Relaxed structures: LiCoO2

One point defect at a time was put into LiCoO2: Li vacancy; Co vacancy. The perfect cell has 28 atoms. Its lattice was held, and the atoms relaxed.

A neutral Li vacancy in LiCoO2 (R-3m), 28-atom cell, spin-polarized, relaxed in PBE (VASP):
{"group": "R-3", "cell": {"a": 7.535, "c": 14.006}, "sites": [["Co", "3b", 0, 0, 0.5], ["Co", "18f", 0.0479, 0.8107, 0.1653], ["Li", "18f", 0.057, 0.8055, 0.6667], ["O", "6c", 0, 0, 0.2371], ["O", "18f", 0.0477, 0.8098, 0.4278], ["O", "18f", 0.0503, 0.8061, 0.9035]]}

A neutral Co vacancy in LiCoO2 (R-3m), 28-atom cell, spin-polarized, relaxed in PBE (VASP):
{"group": "R3", "cell": {"a": 7.535, "c": 14.006}, "sites": [["Co", "9b", 0.051, 0.8072, 0.5922], ["Co", "9b", 0.1405, 0.4228, 0.925], ["Li", "3a", 0, 0, 0.4254], ["Li", "9b", 0.0462, 0.8193, 0.0839], ["Li", "9b", 0.1528, 0.44, 0.4334], ["O", "3a", 0, 0, 0.1872], ["O", "3a", 0, 0, 0.6633], ["O", "9b", 0.0446, 0.8081, 0.3308], ["O", "9b", 0.053, 0.7877, 0.8502], ["O", "9b", 0.1211, 0.4013, 0.667], ["O", "9b", 0.1414, 0.4302, 0.1864]]}
